Relaxed structures: CoFe

Films of CoFe with (11-20) faces were cut to different thicknesses. Each has the bulk's composition, and bare surfaces. Indices refer to the conventional cell of the ordered crystal (R-3m). On the cubic axes of the simpler crystal in which Fe and Co aren't told apart, (11-20) is of the type {110}. The in-plane lattice was held at the bulk's, and all atoms relaxed.

CoFe (R-3m), spin-polarized, relaxed in PBE (VASP):
{"group": "R-3m", "cell": {"a": 2.535, "c": 12.244}, "sites": [["Co", "3b", 0, 0, 0.5], ["Fe", "3a", 0, 0, 0]]}

The (11-20) surface of CoFe (R-3m), 5.1 Å film, spin-polarized, relaxed in PBE (VASP):
8
Lattice="4.336 0.0003 0 -1.4827 4.1334 0 0 0 16.8153" pbc="T T F"
Fe -0.741 2.067 6.525
Co 2.168 0 6.708
Co 1.427 2.067 7.708
Fe 0 0 7.755
Co 2.168 0 9.107
Fe -0.741 2.067 9.06
Co 1.427 2.067 10.107
Fe 0 0 10.29

The (11-20) surface of CoFe (R-3m), 6.4 Å film, spin-polarized, relaxed in PBE (VASP):
10
Lattice="4.336 0.0003 0 -1.4827 4.1334 0 0 0 18.0871" pbc="T T F"
Fe -0.741 2.067 6.526
Co 2.168 0 6.681
Fe 0 0 7.742
Co 1.427 2.067 7.74
Co 2.168 0 9.044
Fe -0.741 2.067 9.044
Fe 0 0 10.345
Co 1.427 2.067 10.347
Co 2.168 0 11.406
Fe -0.741 2.067 11.561

The (11-20) surface of CoFe (R-3m), 7.6 Å film, spin-polarized, relaxed in PBE (VASP):
12
Lattice="4.336 0.0003 0 -1.4827 4.1334 0 0 0 19.3589" pbc="T T F"
Fe -0.741 2.067 6.509
Co 2.168 0 6.716
Fe 0 0 7.742
Co 1.427 2.067 7.722
Fe -0.741 2.067 9.024
Co 2.168 0 9.082
Fe 0 0 10.335
Co 1.427 2.067 10.277
Co 2.168 0 11.637
Fe -0.741 2.067 11.616
Co 1.427 2.067 12.643
Fe 0 0 12.849

The (11-20) surface of CoFe (R-3m), 8.9 Å film, spin-polarized, relaxed in PBE (VASP):
14
Lattice="4.336 0.0003 0 -1.4827 4.1334 0 0 0 20.6307" pbc="T T F"
Fe -0.741 2.067 6.496
Co 2.168 0 6.697
Fe 0 0 7.718
Co 1.427 2.067 7.736
Fe -0.741 2.067 9.017
Co 2.168 0 9.059
Fe 0 0 10.315
Co 1.427 2.067 10.315
Co 2.168 0 11.572
Fe -0.741 2.067 11.613
Fe 0 0 12.913
Co 1.427 2.067 12.895
Co 2.168 0 13.933
Fe -0.741 2.067 14.134
